Relaxed structures: AgCd2GaS4

In AgCd2GaS4, every Ga atom was replaced by Al or In. Each began in the structure of AgCd2GaS4, and the atoms and the lattice relaxed within its symmetry.

AgCd2GaS4 (Pmn21), relaxed in PBEsol (VASP):
{"group": "Pmn2_1", "cell": {"a": 8.066, "b": 6.888, "c": 6.58}, "sites": [["Ag", "2a", 0, 0.6584, 0.4907], ["Cd", "4b", 0.2473, 0.825, 0.9867], ["Ga", "2a", 0, 0.3237, 0.9912], ["S", "2a", 0, 0.325, 0.6445], ["S", "2a", 0, 0.6351, 0.1104], ["S", "4b", 0.2364, 0.1754, 0.1029]]}

AgCd2InS4 (Pmn21), held on the lattice of AgCd2GaS4, relaxed in PBEsol (VASP):
{"group": "Pmn2_1", "cell": {"a": 8.066, "b": 6.888, "c": 6.58}, "sites": [["Ag", "2a", 0, 0.6596, 0.4869], ["Cd", "4b", 0.2489, 0.8329, 0.9883], ["In", "2a", 0, 0.3293, 0.9913], ["S", "2a", 0, 0.3281, 0.6216], ["S", "2a", 0, 0.6615, 0.116], ["S", "4b", 0.2486, 0.8273, 0.6117]]}
